Orthorhombic TaV3Ir2Co4 from first principles

TaV3Ir2Co4 was derived from Ta2IrCo2 (P4/mbm) by replacing 75% of the Ta by V in an ordered pattern.

Method
Structure relaxed by r2SCAN in the program VASP. Relaxed separately: PBEsol (VASP) and the machine-learned potential PET-OMat-S.

Computing times, on virtual CPUs of a shared Intel Xeon server
Method | k-points | One run
r2SCAN (VASP) | 5×5×12 | not given
r2SCAN (GPAW) | 5×5×12 | 4.8 min on 8 CPUs
PBEsol (VASP) | 5×5×12 | not given
SCAN+rVV10 (VASP) | 5×5×12 | not given
PET-OMat-S | n/a | under 1 s on 1 CPU
One run is the wall time to compute the 10-atom cell from scratch, at fixed geometry with those k-points, plus any analysis of its bands, orbitals and charges, which differs between methods.

The properties listed below are for a state with no moment on Co. The density of states is a broadened average over interpolated bands, and can be 20% or more from the value at the Fermi level itself.

Structure
The crystal is orthorhombic (Amm2). Its primitive cell in fractional coordinates:
a, b, c = 6.634, 6.634, 2.847 Å; α, β, γ = 90°, 90°, 90.68°
Co 0.3798 0.8609 0.5
Co 0.6391 0.1202 0.5
Co 0.1142 0.3858 0.5
Co 0.8682 0.6318 0.5
V 0.171 0.6796 0
V 0.8204 0.329 0
V 0.6766 0.8234 0
Ta 0.3243 0.1757 0
Ir 0.0033 0.997 0.5
Ir 0.503 0.4967 0.5

Stability
At 0 K, PET-OMat-S finds it unstable, with imaginary vibration in a supercell of 20 atoms (down to 45i cm⁻¹). Its r2SCAN energy of mixing from Ta2IrCo2 and V2IrCo2 in the P4/mbm structure is +21 meV/atom.

Properties
Method | Formation energy (eV/atom) | Volume per atom (Å³) | Bulk modulus (GPa) | Density of states within 0.4 eV of E_F (states/eV per atom)
r2SCAN | −0.210 | 12.53 | n/a | 0.87
PBEsol | −0.282 | 12.35 | n/a | 0.95
PET-OMat-S | −0.259 | 12.83 | 232 | n/a

It has no band gap in r2SCAN, and the states at the Fermi level are mainly Co d and V d.